Relaxed structures: Hf2Ta3VC6

Films of Hf2Ta3VC6 with (100) faces were cut to different thicknesses. Each has the bulk's composition, and bare surfaces. Indices refer to the conventional cell of the ordered crystal (C2/m). The in-plane lattice was held at the bulk's, and all atoms relaxed.

Hf2Ta3VC6 (C2/m), relaxed in PBEsol:
{"group": "C2/m", "cell": {"a": 10.448, "b": 3.146, "c": 8.918, "beta": 115.54}, "sites": [["C", "4i", 0.0072, 0.5, 0.2557], ["C", "4i", 0.1612, 0, 0.5772], ["C", "4i", 0.1641, 0, 0.085], ["Hf", "4i", 0.1635, 0, 0.827], ["Ta", "2b", 0, 0.5, 0], ["Ta", "4i", 0.1702, 0, 0.3394], ["V", "2d", 0, 0.5, 0.5]]}

The (100) surface of Hf2Ta3VC6 (C2/m), 4.7 Å film, relaxed in r2SCAN:
12
Lattice="8.9769 0 0 0 3.165 0 0 0 16.2087" pbc="T T F"
C 2.377 1.583 6.548
Hf 8.947 1.583 6.536
C 6.683 1.583 6.603
Ta 4.558 1.583 6.784
C 8.954 0 8.02
Ta 2.267 0 8.104
V 6.756 0 8.104
C 4.557 0 8.188
Ta 8.953 1.583 9.425
C 6.828 1.583 9.606
C 2.157 1.583 9.66
Hf 4.564 1.583 9.672

The (100) surface of Hf2Ta3VC6 (C2/m), 4.7 Å film, relaxed in PBEsol:
12
Lattice="8.9182 0 0 0 3.1462 0 0 0 16.2087" pbc="T T F"
C 2.353 1.573 6.549
Hf 8.898 1.573 6.534
C 6.644 1.573 6.621
Ta 4.525 1.573 6.781
C 8.893 0 8.023
Ta 2.252 0 8.104
V 6.711 0 8.104
C 4.529 0 8.186
Ta 8.897 1.573 9.428
C 6.779 1.573 9.588
C 2.151 1.573 9.66
Hf 4.525 1.573 9.674

The (100) surface of Hf2Ta3VC6 (C2/m), 9.4 Å film, relaxed in r2SCAN:
24
Lattice="8.9769 0 0 0 3.165 0 0 0 20.9223" pbc="T T F"
C 2.362 1.583 6.529
Hf 8.974 1.583 6.566
Ta 4.536 1.583 6.675
C 6.711 1.583 6.671
V 6.738 0 7.939
Ta 2.287 0 7.994
C 4.555 0 8.036
C 8.973 0 8.038
C 2.232 1.583 9.621
Ta 8.951 1.583 9.629
Hf 4.576 1.583 9.704
C 6.813 1.583 9.683
Hf 2.225 0 11.218
C 8.965 0 11.239
C 4.569 0 11.301
Ta 6.827 0 11.293
C 2.246 1.583 12.887
Ta 4.514 1.583 12.929
C 6.805 1.583 12.884
V 0.063 1.583 12.983
Ta 2.266 0 14.247
C 0.09 0 14.251
C 4.439 0 14.393
Hf 6.804 0 14.356

The (100) surface of Hf2Ta3VC6 (C2/m), 9.4 Å film, relaxed in PBEsol:
24
Lattice="8.9182 0 0 0 3.1462 0 0 0 20.9223" pbc="T T F"
C 2.345 1.573 6.536
Hf 8.907 1.573 6.594
Ta 4.519 1.573 6.698
C 6.67 1.573 6.695
Ta 2.27 0 8.013
V 6.701 0 8.02
C 4.53 0 8.06
C 8.911 0 8.064
C 2.222 1.573 9.622
Ta 8.909 1.573 9.649
Hf 4.533 1.573 9.7
C 6.762 1.573 9.673
Hf 2.224 0 11.222
C 8.913 0 11.249
C 4.535 0 11.3
Ta 6.766 0 11.273
V 0.056 1.573 12.902
C 2.227 1.573 12.863
Ta 4.486 1.573 12.91
C 6.764 1.573 12.858
C 0.087 0 14.228
Ta 2.238 0 14.224
Hf 6.768 0 14.328
C 4.412 0 14.386

The (100) surface of Hf2Ta3VC6 (C2/m), 14.1 Å film, relaxed in r2SCAN:
36
Lattice="8.9769 0 0 0 3.165 0 0 0 25.6358" pbc="T T F"
C 2.349 1.583 6.534
Hf 0 1.583 6.593
Ta 4.537 1.583 6.646
C 6.717 1.583 6.68
V 6.725 0 7.914
C 0.003 0 8.05
Ta 2.298 0 7.972
C 4.552 0 8.007
C 2.245 1.583 9.626
Ta 0.013 1.583 9.654
Hf 4.563 1.583 9.657
C 6.815 1.583 9.668
Hf 2.233 0 11.24
Ta 6.839 0 11.218
C 0.012 0 11.264
C 4.563 0 11.272
V 0.046 1.583 12.818
Ta 4.534 1.583 12.818
C 6.789 1.583 12.766
C 2.279 1.583 12.869
C 0.08 0 14.372
Ta 2.229 0 14.418
C 4.506 0 14.364
Hf 6.836 0 14.396
Ta 0.078 1.583 15.982
C 2.253 1.583 15.968
Hf 4.505 1.583 15.978
C 6.823 1.583 16.01
C 0.088 0 17.586
C 4.516 0 17.629
V 2.344 0 17.722
Ta 6.77 0 17.664
Hf 0.091 1.583 19.043
C 2.351 1.583 18.955
Ta 4.531 1.583 18.99
C 6.719 1.583 19.102

The (100) surface of Hf2Ta3VC6 (C2/m), 14.1 Å film, relaxed in PBEsol:
36
Lattice="8.9182 0 0 0 3.1462 0 0 0 25.6358" pbc="T T F"
C 2.336 1.573 6.553
Hf 8.905 1.573 6.629
Ta 4.519 1.573 6.685
C 6.67 1.573 6.706
Ta 2.276 0 8.015
C 4.527 0 8.046
V 6.694 0 8.025
C 8.916 0 8.089
C 2.232 1.573 9.642
Ta 0.018 1.573 9.683
Hf 4.523 1.573 9.676
C 6.763 1.573 9.659
Ta 6.78 0 11.223
C 0.012 0 11.287
Hf 2.224 0 11.259
C 4.53 0 11.282
V 0.045 1.573 12.818
Ta 4.505 1.573 12.818
C 6.754 1.573 12.763
C 2.255 1.573 12.873
C 0.079 0 14.349
Ta 2.23 0 14.413
C 4.479 0 14.354
Hf 6.785 0 14.377
Ta 0.073 1.573 15.953
C 2.247 1.573 15.977
Hf 4.486 1.573 15.96
C 6.777 1.573 15.994
C 0.093 0 17.547
V 2.315 0 17.611
C 4.482 0 17.589
Ta 6.733 0 17.621
C 2.339 1.573 18.929
Hf 0.104 1.573 19.007
Ta 4.49 1.573 18.951
C 6.673 1.573 19.083
